Relaxed structures: La6GaSn2

Films of La6GaSn2 with (10-10) faces were cut to different thicknesses. Each has the bulk's composition, and bare surfaces. Indices refer to the conventional cell of the ordered crystal (P-62m). The in-plane lattice was held at the bulk's, and all atoms relaxed.

La6GaSn2 (P-62m), relaxed in PBEsol:
{"group": "P-62m", "cell": {"a": 8.148, "c": 4.796}, "sites": [["Ga", "1a", 0, 0, 0], ["La", "3f", 0, 0.5736, 0], ["La", "3g", 0, 0.2202, 0.5], ["Sn", "2d", "1/3", "2/3", 0.5]]}

The (10-10) surface of La6GaSn2 (P-62m), 7.1 Å film, relaxed in r2SCAN:
9
Lattice="8.2932 0 0 0 4.8883 0 0 0 19.0183" pbc="T T F"
La 3.899 0 6.778
Sn 1.939 2.444 7.264
La 6.971 2.444 7.69
La 1.143 0 9.509
Ga 6.187 0 9.509
La 4.413 2.444 9.509
La 6.971 2.444 11.328
Sn 1.939 2.444 11.754
La 3.899 0 12.24

The (10-10) surface of La6GaSn2 (P-62m), 7.1 Å film, relaxed in PBEsol:
9
Lattice="8.1481 0 0 0 4.7964 0 0 0 19.0183" pbc="T T F"
La 3.894 0 6.844
Sn 1.901 2.398 7.281
La 6.819 2.398 7.727
La 1.116 0 9.509
Ga 6.06 0 9.509
La 4.304 2.398 9.509
La 6.819 2.398 11.291
Sn 1.901 2.398 11.737
La 3.894 0 12.174

The (10-10) surface of La6GaSn2 (P-62m), 14.1 Å film, relaxed in r2SCAN:
18
Lattice="8.2932 0 0 0 4.8883 0 0 0 26.0749" pbc="T T F"
La 3.521 0 6.856
La 6.815 2.444 7.086
Sn 1.594 2.444 7.629
Ga 6.142 0 9.003
La 4.321 2.444 9.549
La 1.217 0 9.776
La 7.255 2.444 10.836
Sn 2.026 2.444 12.107
La 4.46 0 12.36
La 0.313 0 13.716
Sn 6.173 2.444 13.968
La 3.109 2.444 15.238
La 5.365 0 16.3
La 0.176 2.444 16.525
Ga 1.997 0 17.071
Sn 5.745 2.444 18.447
La 2.672 2.444 18.988
La 7.672 0 19.219

The (10-10) surface of La6GaSn2 (P-62m), 14.1 Å film, relaxed in PBEsol:
18
Lattice="8.1481 0 0 0 4.7964 0 0 0 26.0749" pbc="T T F"
La 3.529 0 7
La 6.611 2.398 7.237
Sn 1.548 2.398 7.669
Ga 6.047 0 9.121
La 4.242 2.398 9.637
La 1.197 0 9.804
La 7.128 2.398 10.894
Sn 2.003 2.398 12.104
La 4.403 0 12.357
La 0.329 0 13.717
Sn 6.077 2.398 13.971
La 3.053 2.398 15.181
La 5.271 0 16.271
La 0.167 2.398 16.437
Ga 1.973 0 16.954
Sn 5.622 2.398 18.406
La 2.537 2.398 18.839
La 7.603 0 19.074

The (10-10) surface of La6GaSn2 (P-62m), 21.2 Å film, relaxed in r2SCAN:
27
Lattice="8.2932 0 0 0 4.8883 0 0 0 33.1315" pbc="T T F"
La 3.475 0 6.64
La 6.728 2.444 7.122
Sn 1.564 2.444 7.4
Ga 6.089 0 9.028
La 4.259 2.444 9.359
La 1.176 0 9.593
La 7.11 2.444 10.859
Sn 2.004 2.444 11.864
La 4.39 0 12.362
La 0.206 0 13.521
Sn 6.109 2.444 14.102
La 2.914 2.444 15.019
Ga 1.933 0 16.566
La 5.551 0 16.566
La 0.091 2.444 16.566
La 2.915 2.444 18.112
Sn 6.109 2.444 19.03
La 0.206 0 19.611
La 4.391 0 20.77
Sn 2.004 2.444 21.267
La 7.111 2.444 22.273
La 1.177 0 23.538
La 4.26 2.444 23.772
Ga 6.09 0 24.103
Sn 1.566 2.444 25.731
La 6.729 2.444 26.009
La 3.477 0 26.491

The (10-10) surface of La6GaSn2 (P-62m), 21.2 Å film, relaxed in PBEsol:
27
Lattice="8.1481 0 0 0 4.7964 0 0 0 33.1315" pbc="T T F"
La 3.573 0 6.899
La 6.541 2.398 7.406
Sn 1.576 2.398 7.473
Ga 6.015 0 9.255
La 4.212 2.398 9.537
La 1.155 0 9.652
La 6.991 2.398 11.029
Sn 1.967 2.398 11.923
La 4.293 0 12.43
La 0.183 0 13.567
Sn 5.969 2.398 14.168
La 2.826 2.398 15.032
Ga 1.87 0 16.565
La 5.387 0 16.566
La 0.059 2.398 16.566
La 2.825 2.398 18.1
Sn 5.968 2.398 18.963
La 0.182 0 19.564
La 4.292 0 20.702
Sn 1.965 2.398 21.208
La 6.989 2.398 22.104
La 1.152 0 23.479
La 4.21 2.398 23.595
Ga 6.012 0 23.877
Sn 1.573 2.398 25.658
La 6.538 2.398 25.726
La 3.569 0 26.232
